Crystal record: Sr8TiRuO12 (R-3)

This crystal was built from Sr4IrO6 (R-3c) by replacing 50% of the Ir by Ru in an ordered pattern, then replacing Ir by Ti.

Method
VASP relaxed the cell in r2SCAN, with PBE PAW potentials (O, Ti_sv, Sr_sv, Ru_pv), a 520 eV cutoff, Gaussian smearing of 0.1 eV. That geometry also served for the hybrid HSE06 (VASP). A copy was also relaxed with PBEsol (VASP).

Computing times, on virtual CPUs of a shared Intel Xeon server
Method | k-points | One run
r2SCAN (VASP) | 4×4×4 | 3.5 min on 16 CPUs
PBEsol (VASP) | 4×4×4 | 2.4 min on 12 CPUs
HSE06 (VASP) | 3×3×3 | 56 min on 16 CPUs
One run is the wall time to compute the 22-atom cell from scratch, at fixed geometry with those k-points, plus any analysis of its bands, orbitals and charges, which differs between methods.

The spins were started parallel, and another order may lie lower.

Structure
{"space_group": "R-3 (No. 148, hexagonal axes)", "abc_angstrom": [9.771, 9.771, 11.88], "angles": [90, 90, 120], "sites": [["O", "18f", 0.025, 0.1783, 0.4017], ["O", "18f", 0.1848, 0.027, 0.0974], ["Sr", "6c", 0, 0, 0.2462], ["Sr", "18f", 0.0019, 0.3651, 0.2509], ["Ru", "3a", 0, 0, 0], ["Ti", "3b", 0, 0, 0.5]]}

Ti has 6 O at 2.01 Å; Ru has 6 O at 2.05 Å.

Stability
At 0 K, the machine-learned potential MACE-MPA-0 finds no imaginary vibration at the zone centre.

Properties
Property | Method and value
Band gap (eV) | r2SCAN gives 0.68, HSE06 gives 2.08, PBEsol gives 0.18
Formation energy (eV/atom) | r2SCAN gives −2.905, PBEsol gives −2.718
Spin moment per atom (μB) | r2SCAN gives 0.09, HSE06 gives 0.09, PBEsol gives 0.09
Volume per atom (Å³) | r2SCAN gives 14.88, PBEsol gives 14.54
Harmonic-mean hole mass (m_e) | r2SCAN gives 6.37

In r2SCAN the valence edge is mainly Ru d and O p; the conduction edge is mainly Ru d. PBEsol+DMFT in the program w2dynamics has no result, as its self-consistent loop didn't settle.